Computed properties of Mg2SnZnO4 (Pm)

The starting structure is that of MgZnO2 (P3m1), with half of the Zn replaced by Sn in one ordered arrangement.

Method
Our DFT code relaxed the cell in r2SCAN, with our DFT code's soft PAW datasets, plane waves to 500 eV, Gaussian smearing of 0.02 eV. A copy was also relaxed with PBEsol (our DFT code) and the machine-learned potential MACE-MPA-0.

Computing times, on virtual CPUs of a shared AMD EPYC server
Method | k-points | One run
r2SCAN (our DFT code) | 5×8×4 | 56 s on 1 CPU
r2SCAN (VASP) | 5×8×4 | not given
PBEsol (our DFT code) | 5×8×4 | 40 s on 1 CPU
r2SCAN+rVV10 (our DFT code) | 5×8×4 | 32 s on 1 CPU
rMGGAC (VASP) | 5×8×4 | not given
HSE06 (our DFT code) | 3×4×2 | 48 s on 1 CPU
HSE06 (VASP) | 3×4×2 | not given
MACE-MPA-0 | n/a | under 1 s on 1 CPU
One run is the wall time to compute the 8-atom cell from scratch, at fixed geometry with those k-points, plus any analysis of its bands, orbitals and charges, which differs between methods. Semilocal runs correct the energies, forces and stresses of HSE06 (our DFT code) and HSE06 (VASP) for a coarse k-mesh, and a single run's time leaves them out.

Properties
Property | Method and value
Formation energy (eV/atom) | r2SCAN gives −2.040, PBEsol gives −1.909, MACE-MPA-0 gives −1.986
Bulk modulus (GPa) | PBEsol gives 91, MACE-MPA-0 gives 73
Shear modulus (GPa) | PBEsol gives 29, MACE-MPA-0 gives 21

Stability
At 0 K, PBEsol finds no imaginary vibration at the zone centre.

Structure
Monoclinic, Pm (No. 6), with a = 5.464 Å, b = 3.332 Å, c = 5.922 Å, β = 93.9°
O 1b (0.830, 1/2, 0.224), 1a (0.359, 0, 0.322), 1a (0.880, 0, 0.640), 1b (0.549, 1/2, 0.823)
Mg 1b (0.468, 1/2, 0.157), 1a (0.513, 0, 0.637)
Zn 1a (0.996, 0, 0.332)
Sn 1b (0.949, 1/2, 0.864)

Mg has 4 O at 1.99 to 2.05 Å; Zn has 4 O at 1.97 to 1.99 Å; Sn has 4 O at 2.15 to 2.27 Å.